Computed properties of Li2BaGeS3Se (Cm)

The starting structure is a calculated one from the Open Quantum Materials Database.

How was it computed?
Structure relaxed by HSE06 in the program VASP. Relaxed separately: r2SCAN (VASP) and the machine-learned potential PET-OMat-S.

Computing times, on virtual CPUs of a shared Intel Xeon server
Method | k-points | One run
HSE06 (VASP) | 3×3×3 | not given
r2SCAN (VASP) | 5×5×6 | not given
SCAN (GPAW) | 5×5×6 | 5.9 min on 2 CPUs
B1WC (VASP) | 3×3×3 | not given
PET-OMat-S | n/a | under 1 s on 1 CPU
One run is the wall time to compute the 8-atom cell from scratch, at fixed geometry with those k-points, plus any analysis of its bands, orbitals and charges, which differs between methods. Semilocal runs correct the energies, forces and stresses of HSE06 (VASP) for a coarse k-mesh, and a single run's time leaves them out.

The formation energy's elemental references include the S8 molecule. The HSE06 k-mesh is coarse, which can put its gap about 0.05 eV off.

Where are the atoms?
The crystal is monoclinic, Cm (No. 8), with a = 8.247 Å, b = 9.415 Å, c = 6.286 Å, β = 130.2°. Its sites are Li 4b (0.499, 0.258, 0.001); S 2a (0.042, 0, 0.887), 4b (0.172, 0.191, 0.509); Ge 2a (0.019, 0, 0.516); Se 2a (0.658, 0, 0.115); Ba 2a (0.501, 0, 0.492).

What does the calculation predict?
Property | Method and value
Band gap (eV) | HSE06 gives 2.99, r2SCAN gives 2.33
Formation energy (eV/atom) | HSE06 gives −1.362, r2SCAN gives −1.439, PET-OMat-S gives −1.237
Volume per atom (Å³) | HSE06 gives 23.29, r2SCAN gives 23.35, PET-OMat-S gives 23.90
Bulk modulus (GPa) | PET-OMat-S gives 37
Harmonic-mean electron mass (m_e) | HSE06 gives 0.412, r2SCAN gives 0.436
Harmonic-mean hole mass (m_e) | HSE06 gives 0.90, r2SCAN gives 0.94

In HSE06 the gap is direct. HLE17 in the program VASP has no result, as it failed a test of convergence.

What is known of its stability?
At 0 K, PET-OMat-S finds no imaginary vibration in a supercell of 64 atoms.